Trigonal PdPt2NiSiGe from first principles

This crystal was built from PdPt2NiGe2 (P3m1; itself made from Ni2Ge by substitution) by making a 1 + 1 superlattice of Ge and Si (0001) planes (on the ordered crystal's own axes).

How was it computed?
Structure relaxed by r2SCAN in the program VASP. Relaxed separately: PBEsol (VASP) and the machine-learned potential MACE-MPA-0.

Computing times, on virtual CPUs of a shared Intel Xeon server
Method | k-points | One run
r2SCAN (VASP) | 10×10×6 | not given
r2SCAN (GPAW) | 10×10×6 | 2.3 min on 8 CPUs
PBEsol (VASP) | 10×10×6 | not given
MS2 (VASP) | 10×10×6 | not given
MACE-MPA-0 | n/a | under 1 s on 1 CPU
One run is the wall time to compute the 6-atom cell from scratch, at fixed geometry with those k-points, plus any analysis of its bands, orbitals and charges, which differs between methods.

The properties listed below are for a state with no moment on Ni. The density of states is a broadened average over interpolated bands, and can be 20% or more from the value at the Fermi level itself.

What does the calculation predict?
Method | Formation energy (eV/atom) | Volume per atom (Å³) | Bulk modulus (GPa) | Density of states within 0.4 eV of E_F (states/eV per atom)
r2SCAN | −0.478 | 14.61 | n/a | 0.31
PBEsol | −0.509 | 14.28 | n/a | 0.34
MACE-MPA-0 | −0.454 | 14.82 | 152 | n/a

It has no band gap in r2SCAN.

What is known of its stability?
At 0 K, MACE-MPA-0 finds no imaginary vibration in a supercell of 48 atoms.

Where are the atoms?
The crystal is trigonal (P3m1). Its primitive cell in extended XYZ format, in Å:
6
Lattice="3.9602 0 0 -1.9801 3.4296 0 0 0 6.4527" pbc="T T T"
Ni 0 0 1.318
Si 0 0 5.413
Ge 0 2.286 1.974
Pd 1.98 1.143 6.349
Pt 0 2.286 4.611
Pt 1.98 1.143 2.919